Orthorhombic Ca8N2P2TeSe from first principles

Ca8N2P2TeSe was derived from Ca4NAsTe (Cmcm) by replacing As by P, then replacing 50% of the Te by Se in an ordered pattern.

Method
The geometry is from r2SCAN (our DFT code, 500 eV cutoff) under symmetry constraints. Single-point runs followed with the hybrid HSE06 (our DFT code) and the hybrid DD-r2SCANH+SOC (our DFT code). Values from PBEsol (our DFT code) follow a separate relaxation.

Computing times, on virtual CPUs of a shared Intel Xeon server
Method | k-points | One run
r2SCAN (our DFT code) | 4×4×4 | 2.5 min on 2 CPUs
PBEsol (our DFT code) | 4×4×4 | 2.5 min on 1 CPU
r2SCAN+D4 (our DFT code) | 4×4×4 | 3 min on 1 CPU
TASK (GPAW) | 4×4×4 | not given
HSE06 (our DFT code) | 3×3×2 | 2.8 min on 2 CPUs
DD-r2SCANH+SOC (our DFT code) | 3×3×2 | 8.5 min on 6 CPUs
One run is the wall time to compute the 14-atom cell from scratch, at fixed geometry with those k-points, plus any analysis of its bands, orbitals and charges, which differs between methods. One run of DD-r2SCANH+SOC (our DFT code) leaves out the run for its permittivity.

The formation energy's elemental references include orthorhombic P. DD-r2SCANH is a dielectric-dependent global hybrid on r2SCAN, whose share of exact exchange is 1/ε∞. By the cell's electronic permittivity in r2SCAN, 1/ε∞ is 15.2%.

Structure
Orthorhombic, Amm2 (No. 38), with a = 6.590 Å, b = 6.580 Å, c = 15.144 Å
N 2b (1/2, 0, 0.2507), 2a (0, 0, 0.7491)
Ca 2b (1/2, 0, 0.0799), 2a (0, 0, 0.9189), 2b (1/2, 0, 0.4092), 2a (0, 0, 0.5958), 8f (0.253, 0.252, 0.2483)
P 2b (1/2, 0, 0.8866), 2a (0, 0, 0.1133)
Se 2b (1/2, 0, 0.6080)
Te 2a (0, 0, 0.3952)

Properties
Band gap (eV): r2SCAN gives 1.11, HSE06 gives 1.62, PBEsol gives 0.67, DD-r2SCANH+SOC gives 1.92
Formation energy (eV/atom): r2SCAN gives −1.471, PBEsol gives −1.310
Volume per atom (Å³): r2SCAN gives 23.45, PBEsol gives 22.81
Harmonic-mean electron mass (m_e): r2SCAN gives 0.365, PBEsol gives 0.331
Harmonic-mean hole mass (m_e): r2SCAN gives 0.38, PBEsol gives 0.31
Long-wavelength refractive index: r2SCAN gives 2.57

In r2SCAN the gap is indirect; the valence edge is mainly N p.

Stability
At 0 K, r2SCAN finds it unstable, with imaginary vibration at the zone centre (down to 28i cm⁻¹).